Tetragonal MnFeAl4 from first principles

The starting structure is a calculated one from the Open Quantum Materials Database.

How was it computed?
PBEsol: plane-wave DFT (our DFT code), gave the structure
HSE06: hybrid DFT (our DFT code), at the PBEsol geometry
SevenNet-l3i5: machine-learned potential, relaxed for itself
r2SCAN: meta-GGA DFT (VASP), at the PBEsol geometry

Computing times, on virtual CPUs of a shared AMD EPYC server
Method | k-points | One run
PBEsol (our DFT code) | 13×13×5 | 45 s on 1 CPU
r2SCAN (VASP) | 13×13×5 | not given
TM (VASP) | 13×13×5 | not given
HSE06 (our DFT code) | 12×12×5 | 58 s on 8 CPUs
SevenNet-l3i5 | n/a | under 1 s on 1 CPU
PBEsol+DMFT (w2dynamics) | 12×12×4 | not given
One run is the wall time to compute the 6-atom cell from scratch, at fixed geometry with those k-points, plus any analysis of its bands, orbitals and charges, which differs between methods. DMFT's k-points and times are for primitive cells, which can have fewer atoms, and one run covers its bands and all the iterations of its loop.

The formation energy's elemental references include antiferromagnetic fcc Mn. HSE06 tends to make a metal's bands too wide and its moments too large, so a GGA is often nearer to measurement. The density of states is a broadened average over interpolated bands, and can be 20% or more from the value at the Fermi level itself. Bulk MnFeAl4 was computed with parallel spins. At its relaxed geometry under PBEsol, one antiparallel start ends within 15 meV per magnetic atom, so the true order is left open. A review of the runs doubts the spin moment per atom, density of states and formation energy from HSE06 (our DFT code), as the run may have ended in a false, metastable or unconverged electronic or spin state.

Where are the atoms?
The crystal is tetragonal, P4/mmm (No. 123), with a = 2.991 Å, c = 8.538 Å. Its sites are Al 2g (0, 0, 0.349), 2h (1/2, 1/2, 0.155); Mn 1a (0, 0, 0); Fe 1d (1/2, 1/2, 1/2).

What does the calculation predict?
Property | PBEsol | HSE06 | SevenNet-l3i5 | r2SCAN
Formation energy (eV/atom) | −0.307 | n/a | −0.338 | n/a
Spin moment per atom (μB) | 0.16 | 0.17 | n/a | 0.36
Volume per atom (Å³) | 12.73 | n/a | 12.97 | n/a
Bulk modulus (GPa) | 153 | n/a | 144 | n/a
Density of states at E_F (states/eV per atom) | 0.38 | 0.06 | n/a | 0.29
Shear modulus (GPa) | 103 | n/a | 54 | n/a

It has no band gap in PBEsol. It has none in HSE06 either. r2SCAN-L in the program VASP has no result, as it failed a test of convergence. Dynamical mean-field theory (PBEsol+DMFT in w2dynamics; U = 6.6 eV and J = 0.82 eV on Fe d; U = 6 eV and J = 0.76 eV on Mn d) describes the paramagnet at 600 K. Such results depend on U and J. The paramagnet is a metal whose quasiparticles are damped, so its mass enhancement is rough. It has a mass enhancement of 2.2 and unscreened d moments of up to 1.0 μB.

What is known of its stability?
At 0 K, PBEsol finds no imaginary vibration at the zone centre, though SevenNet-l3i5 finds it unstable, with imaginary vibration in a supercell of 24 atoms (down to 30i cm⁻¹).